Triclinic ZrAuCl6 from first principles

This crystal was built from ZrAuF6 (P-1) by replacing F by Cl.

How was it computed?
The geometry is from r2SCAN+D3(BJ) (our DFT code, 500 eV cutoff) under symmetry constraints. Values from the hybrid HSE06+D3(BJ) (our DFT code) and rVV10 (our DFT code) follow a separate relaxation.

Computing times, on virtual CPUs of a shared AMD EPYC server
Method | k-points | One run
r2SCAN+D3(BJ) (our DFT code) | 8×7×6 | 2.9 min on 1 CPU
rVV10 (our DFT code) | 8×7×6 | 1.8 min on 1 CPU
MS-B86bl (VASP) | 8×7×6 | not given
HSE06+D3(BJ) (our DFT code) | 7×6×5 | 2.2 min on 6 CPUs
One run is the wall time to compute the 8-atom cell from scratch, at fixed geometry with those k-points, plus any analysis of its bands, orbitals and charges, which differs between methods.

The cell's proportions changed by 23% as it relaxed. HSE06+D3(BJ) (our DFT code): In tests on layered crystals, this functional made a layer's own lattice about 1% too small, and put the layers about 3% too close. HSE06+D3(BJ) tends to make a metal's bands too wide and its moments too large, so a GGA is often nearer to measurement. The density of states is a broadened average over interpolated bands, and can be 20% or more from the value at the Fermi level itself. The k-mesh alone can make changes of about 3% in the density of states, so its trend here is hardly resolved.

Where are the atoms?
The crystal is triclinic (P-1). Its primitive cell in extended XYZ format, in Å:
8
Lattice="6.4421 -0.2034 -0.054 2.8017 5.2978 -0.1363 2.8797 -1.3779 5.7952" pbc="T T T"
Cl 2.029 0.101 1.34
Cl 10.095 3.616 4.265
Cl 3.952 0.213 4.277
Cl 8.172 3.503 1.328
Cl 4.864 1.994 1.548
Cl 7.259 1.722 4.056
Zr 2.841 1.96 2.829
Au 0 0 0

What is known of its stability?
At 0 K, r2SCAN+D3(BJ) finds no imaginary vibration at the zone centre.

What does the calculation predict?
Property | r2SCAN+D3(BJ) | HSE06+D3(BJ) | rVV10
Formation energy (eV/atom) | −1.411 | −1.265 | −1.351
Volume per atom (Å³) | 25.12 | 24.58 | 25.34
Bulk modulus (GPa) | n/a | n/a | 26
Density of states at E_F (states/eV per atom) | 0.56 | 0.52 | 0.59
Shear modulus (GPa) | n/a | n/a | 12

It has no band gap in r2SCAN+D3(BJ), and the states at the Fermi level are mainly Cl p and Au d. It has none in HSE06+D3(BJ) either.